Magnetic moments of La2Fe2Zn3Pb (Cmcm)

The starting structure is that of La2Zn5Pb (Cmcm), with the Zn on one of its sites replaced by Fe.

VASP relaxed the atoms and the lattice in PBE, with PBE PAW potentials (Fe_pv, Zn, La, Pb_d), a 520 eV cutoff, Gaussian smearing of 0.1 eV and 6×6×3 k-points along the computed cell's own vectors. The spins are collinear and spin–orbit coupling is left out, so no moment has an orbital part. An atom's moment is the part within a sphere round it, so the atoms' moments needn't add up to the cell's. In a test, such moments on V to Ni lay typically 0.2 to 0.4 μB from measured ordered moments. In a test, a search of spin orders like the one below ended with antiparallel spins for three in four known antiferromagnets, and with parallel ones for seven in eight ferromagnets.

Computing times, on virtual CPUs of a shared Intel Xeon server
Method | k-points | Work | Runs | Total CPU time
PBE (VASP) | 6×6×3 | 1 cell of 16 atoms, relaxed | 5 | 7.5 h
A total includes any relaxation, mostly from another method's geometry, and further runs for band edges, spin states, other properties or references, whose cells and meshes can differ.

The PBE formation energy is against the pure elements, each relaxed by the same method, and has no fitted corrections. In a test on known compounds, such values lay typically 0.05 eV per atom from measured enthalpies, and over 0.18 in one case of ten. It doesn't show whether the crystal is stable against other compounds.

Net spin moment of the 16-atom cell: PBE gives 7.62 μB
Formation energy: PBE gives −0.148 eV/atom
Volume: PBE gives 21.39 Å³ per atom

In PBE the state given has parallel spins, and no gap or one of under 0.1 eV. Its spins started with sizes of 3 μB on Fe. The crystal was first relaxed from a start with parallel spins, and two other patterns of signs were then tried at that geometry. The first state is the one given. The nearest other had antiparallel spins that cancel, and lay 71 meV per atom of Fe above it. An order that wasn't tried may lie lower. The relaxation kept the symmetry of the atoms and their starting spins. Any distortions of under 0.02 Å were then averaged out.

The crystal is orthorhombic (Cmcm). Its 16-atom cell in JSON:
{"lattice_angstrom": [[2.2737, -8.264, 0.0], [2.2737, 8.264, 0.0], [0.0, 0.0, 9.1049]], "species": ["Fe", "Fe", "Fe", "Fe", "Zn", "Zn", "Zn", "Zn", "Zn", "Zn", "La", "La", "La", "La", "Pb", "Pb"], "fractional": [[0.8229, 0.1771, 0.3724], [0.1771, 0.8229, 0.6276], [0.8229, 0.1771, 0.1276], [0.1771, 0.8229, 0.8724], [0.6684, 0.3316, 0.4912], [0.3316, 0.6684, 0.5088], [0.6684, 0.3316, 0.0088], [0.3316, 0.6684, 0.9912], [0.3938, 0.6062, 0.25], [0.6062, 0.3938, 0.75], [0.21, 0.79, 0.25], [0.79, 0.21, 0.75], [0.0, 0.0, 0.5], [0.0, 0.0, 0.0], [0.5607, 0.4393, 0.25], [0.4393, 0.5607, 0.75]]}

Spin moments in μB, in the same order of atoms:
PBE: 2.27 2.27 2.27 2.27 −0.05 −0.05 −0.05 −0.05 −0.04 −0.04 −0.11 −0.11 −0.12 −0.12 0.00 0.00